Cubic Mn2Sn2O7 from first principles

The starting structure is that of In2Ge2O7 (Fd-3m), with In replaced by Mn, and Ge replaced by Sn.

VASP relaxed the atoms and the lattice in PBE+U, with PBE PAW potentials (O, Mn_pv, Sn_d), a 520 eV cutoff, Gaussian smearing of 0.05 eV, U = 3.9 eV on Mn d and 4×4×4 k-points along the computed cell's own vectors. r2SCAN was run once at that geometry, with no U, from the same starting spins. The spins are collinear and spin–orbit coupling is left out, so no moment has an orbital part. An atom's moment is the part within a sphere round it, so the atoms' moments needn't add up to the cell's. In a test, such moments on V to Ni lay typically 0.2 to 0.4 μB from measured ordered moments. In a test, a search of spin orders like the one below ended with antiparallel spins for three in four known antiferromagnets, and with parallel ones for seven in eight ferromagnets.

Computing times, on virtual CPUs of a shared server
Method | k-points | Work | Runs | Total CPU time
PBE+U (VASP) | 4×4×4 | 1 cell of 22 atoms, relaxed | 5 | 97 min
r2SCAN (VASP) | 4×4×4 | 1 cell of 22 atoms, fixed geometry | 1 | 18 min
A total includes any relaxation, mostly from another method's geometry, and further runs for band edges, spin states, other properties or references, whose cells and meshes can differ.

A machine-learned potential finds that the relaxed structure, once disturbed, distorts and gains about 154 meV per atom or more. In a metal, r2SCAN tends to overstate moments. The PBE+U formation energy is against the pure elements, each relaxed by the same method but with no U on Mn. It includes the fitted corrections of Wang et al. (2021) that the Materials Project uses: −0.687 eV for each O and −1.668 eV for each Mn. In a test on known compounds, such values lay typically 0.05 eV per atom from measured enthalpies, and over 0.18 in one case of ten. It doesn't show whether the crystal is stable against other compounds.

The crystal is cubic (Fd-3m). Its 22-atom cell in fractional coordinates:
a, b, c = 7.245, 7.245, 7.245 Å; α, β, γ = 60°, 60°, 60°
O 0.25 0.25 0.25
O 0 0 0
O 0.7206 0.7206 0.2794
O 0.2794 0.2794 0.7206
O 0.7206 0.2794 0.7206
O 0.2794 0.7206 0.2794
O 0.2794 0.7206 0.7206
O 0.7206 0.2794 0.2794
O 0.5294 0.5294 0.9706
O 0.9706 0.9706 0.5294
O 0.5294 0.9706 0.5294
O 0.9706 0.5294 0.9706
O 0.9706 0.5294 0.5294
O 0.5294 0.9706 0.9706
Mn 0.625 0.125 0.125
Mn 0.125 0.625 0.125
Mn 0.125 0.125 0.625
Mn 0.125 0.125 0.125
Sn 0.125 0.625 0.625
Sn 0.625 0.125 0.625
Sn 0.625 0.625 0.125
Sn 0.625 0.625 0.625

Spin moments in μB, in the same order of atoms:
PBE+U: −0.37 −0.37 −0.11 −0.11 −0.11 −0.11 −0.11 −0.11 −0.11 −0.11 −0.11 −0.11 −0.11 −0.11 4.41 4.41 4.41 4.41 0.02 0.02 0.02 0.02
r2SCAN: −0.31 −0.31 −0.07 −0.07 −0.07 −0.07 −0.07 −0.07 −0.07 −0.07 −0.07 −0.07 −0.07 −0.07 4.22 4.22 4.22 4.22 0.02 0.02 0.02 0.02

Net spin moment of the 22-atom cell: PBE+U gives 16.00 μB, r2SCAN gives 16.00 μB
Formation energy: PBE+U gives −1.784 eV/atom
Volume: PBE+U gives 12.22 Å³ per atom

In PBE+U the state given has antiparallel spins that don't cancel, and no gap or one of under 0.1 eV. Its spins started with sizes of 5 μB on Mn. The crystal was first relaxed from a start with parallel spins, and two other patterns of signs were then tried at that geometry. The first state is the one given. The nearest other had antiparallel spins that don't cancel, with a net moment of 7.35 μB for this cell, and lay 99 meV per atom of Mn above it. An order that wasn't tried may lie lower. The relaxation kept the symmetry of the atoms and their starting spins. Any distortions of under 0.02 Å were then averaged out.